Relaxed structures: TiNbCo4

One point defect at a time was put into TiNbCo4: Nb-on-Ti antisite; Ti-on-Co antisite; Nb-on-Co antisite. The perfect cell has 24 atoms. Its lattice was held, and the atoms relaxed.

A neutral Nb-on-Ti antisite in TiNbCo4 (F-43m), 24-atom cell, spin-polarized, relaxed in PBE (VASP):
{"group": "P-43m", "cell": {"a": 6.678}, "sites": [["Co", "4e", 0.3744, 0.3744, 0.6256], ["Co", "12i", 0.1257, 0.1257, 0.6249], ["Nb", "1a", 0, 0, 0], ["Nb", "4e", 0.2519, 0.2519, 0.2519], ["Ti", "3c", 0, 0.5, 0.5]]}

A neutral Ti-on-Co antisite in TiNbCo4 (F-43m), 24-atom cell, spin-polarized, relaxed in PBE (VASP):
{"group": "R3m", "cell": {"a": 9.444, "c": 11.567}, "sites": [["Co", "9b", 0.0004, 0.5002, 0.3747], ["Co", "9b", 0.0852, 0.1704, 0.5418], ["Co", "9b", 0.1691, 0.0845, 0.2089], ["Co", "18c", 0.0844, 0.4168, 0.5422], ["Nb", "3a", 0, 0, 0.7507], ["Nb", "9b", 0.0126, 0.5063, 0.7494], ["Ti", "3a", 0, 0, 0.3753], ["Ti", "3a", 0, 0, 0.9968], ["Ti", "9b", 0.1717, 0.3434, 0.3331]]}

A neutral Nb-on-Co antisite in TiNbCo4 (F-43m), 24-atom cell, spin-polarized, relaxed in PBE (VASP):
{"group": "R3m", "cell": {"a": 9.444, "c": 11.567}, "sites": [["Co", "9b", 0.0006, 0.5003, 0.3749], ["Co", "9b", 0.0857, 0.1713, 0.5441], ["Co", "9b", 0.17, 0.085, 0.2066], ["Co", "18c", 0.0848, 0.4173, 0.5424], ["Nb", "3a", 0, 0, 0.3752], ["Nb", "3a", 0, 0, 0.7522], ["Nb", "9b", 0.0147, 0.5074, 0.7489], ["Ti", "3a", 0, 0, 0.9969], ["Ti", "9b", 0.1732, 0.3464, 0.3326]]}
